Orthorhombic W3TaMo2Al2 from first principles

W3TaMo2Al2 was derived from W3Mo3Al2 (Pmm2) by replacing 33.3% of the Mo by Ta in an ordered pattern.

How was it computed?
Our DFT code relaxed the cell in r2SCAN, with our DFT code's soft PAW datasets, plane waves to 500 eV, Gaussian smearing of 0.1 eV. A copy was also relaxed with the hybrid HSE06 (our DFT code) and the machine-learned potential PET-OMAD-S.

Computing times, on virtual CPUs of a shared Intel Xeon server
Method | k-points | One run
r2SCAN (our DFT code) | 7×7×7 | 2 min on 1 CPU
MS1 (VASP) | 7×7×7 | not given
r2SCAN+SOC (our DFT code) | 7×7×7 | 2.6 min on 2 CPUs
HSEsol (our DFT code) | 6×6×6 | 2.3 min on 4 CPUs
HSE06 (our DFT code) | 6×6×6 | 2.2 min on 4 CPUs
PET-OMAD-S | n/a | under 1 s on 1 CPU
One run is the wall time to compute the 8-atom cell from scratch, at fixed geometry with those k-points, plus any analysis of its bands, orbitals and charges, which differs between methods.

HSE06 tends to make a metal's bands too wide and its moments too large, so a GGA is often nearer to measurement. The density of states is a broadened average over interpolated bands, and can be 20% or more from the value at the Fermi level itself.

What does the calculation predict?
Property | Method and value
Formation energy (eV/atom) | r2SCAN gives −0.183, HSE06 gives −0.170, PET-OMAD-S gives −0.131
Volume per atom (Å³) | r2SCAN gives 15.57, HSE06 gives 15.45, PET-OMAD-S gives 15.38
Bulk modulus (GPa) | r2SCAN gives 244, HSE06 gives 251, PET-OMAD-S gives 227
Density of states within 0.4 eV of E_F (states/eV per atom) | r2SCAN gives 0.34, HSE06 gives 0.26

It has no band gap in r2SCAN, and the states at the Fermi level are mainly W d and Mo d. It has none in HSEsol or HSE06 either. The force field EAM disagrees on the volume per atom, giving 16.88 Å³.

What is known of its stability?
At 0 K, PBEsol in our DFT code finds no imaginary vibration at the zone centre. Its r2SCAN energy of mixing from W3Mo3Al2 and W3Ta3Al2 in the Pmm2 structure is −23 meV/atom.

Where are the atoms?
The crystal is orthorhombic, Pmm2 (No. 25), with a = 4.954 Å, b = 5.017 Å, c = 5.013 Å. Its sites are Al 1b (0, 1/2, 0.248), 1c (1/2, 0, 0.751); Ta 1a (0, 0, 1/2); Mo 2f (0.250, 1/2, 0.750); W 1a (0, 0, 0.001), 2h (1/2, 0.250, 0.249).